CsK3P2O6F2 (Pmn21)

CsK3P2O6F2 was built from K2PO3F (Pnma) by replacing 25% of the K by Cs in an ordered pattern.

Structure relaxed by r2SCAN in the program VASP. Also run on that structure: the hybrid HSE06@PBE (GPAW). Relaxed separately: PBEsol (VASP) and the machine-learned potential SevenNet-0.

Computing times, on virtual CPUs of a shared Intel Xeon server
Method | k-points | One run
r2SCAN (VASP) | 3×3×2 | not given
PBEsol (VASP) | 3×3×2 | not given
LAK (VASP) | 3×3×2 | not given
HSE06@PBE (GPAW) | 2×2×1 | 3.2 min on 8 CPUs
SevenNet-0 | n/a | under 1 s on 1 CPU
One run is the wall time to compute the 28-atom cell from scratch, at fixed geometry with those k-points, plus any analysis of its bands, orbitals and charges, which differs between methods.

The formation energy's elemental references include orthorhombic P.

The crystal is orthorhombic, Pmn21 (No. 31), with a = 6.013 Å, b = 7.710 Å, c = 10.679 Å. Its sites are O 2a (0, 0.535, 0.9459), 2a (0, 0.980, 0.5635), 4b (0.211, 0.521, 0.1511), 4b (0.211, 0.094, 0.3750); F 2a (0, 0.818, 0.3616), 2a (0, 0.267, 0.0739); P 2a (0, 0.015, 0.4250), 2a (0, 0.480, 0.0812); K 2a (0, 0.727, 0.7329), 2a (0, 0.913, 0.0739), 2a (0, 0.447, 0.4081); Cs 2a (0, 0.222, 0.7818). P has 1 F at 1.65 to 1.66 and 3 O at 1.50 to 1.51 Å.

Property | r2SCAN | HSE06@PBE | PBEsol | SevenNet-0
Band gap (eV) | 5.12 | 6.22 | 4.39 | n/a
Formation energy (eV/atom) | −2.617 | n/a | −2.456 | −2.428
Volume per atom (Å³) | 17.68 | n/a | 17.72 | 18.74
Harmonic-mean electron mass (m_e) | 0.513 | n/a | 0.506 | n/a

In r2SCAN the gap is direct; the valence edge is mainly O p; the conduction edge is mainly O s and K s.

At 0 K, SevenNet-0 finds it unstable, with imaginary vibration at the zone centre (down to 72i cm⁻¹).